Relaxed structures: NaLaTi2O6

In NaLaTi2O6, every Ti atom was replaced by Zr, Sn, Hf or Pb. Each began in the structure of NaLaTi2O6, and the atoms and the lattice relaxed within its symmetry.

NaLaHf2O6 (P4/mmm), unstable to distortion according to a learned potential, relaxed in PBEsol:
{"group": "P4/mmm", "cell": {"a": 4.05, "c": 8.246}, "sites": [["Hf", "2h", 0.5, 0.5, 0.2537], ["La", "1a", 0, 0, 0], ["Na", "1b", 0, 0, 0.5], ["O", "1c", 0.5, 0.5, 0], ["O", "1d", 0.5, 0.5, 0.5], ["O", "4i", 0, 0.5, 0.2177]]}

NaLaZr2O6 (P4/mmm), held on the lattice of NaLaTi2O6, relaxed in PBEsol:
{"group": "P4/mmm", "cell": {"a": 3.849, "c": 7.789}, "sites": [["La", "1a", 0, 0, 0], ["Na", "1b", 0, 0, 0.5], ["O", "1c", 0.5, 0.5, 0], ["O", "1d", 0.5, 0.5, 0.5], ["O", "4i", 0, 0.5, 0.2149], ["Zr", "2h", 0.5, 0.5, 0.2563]]}
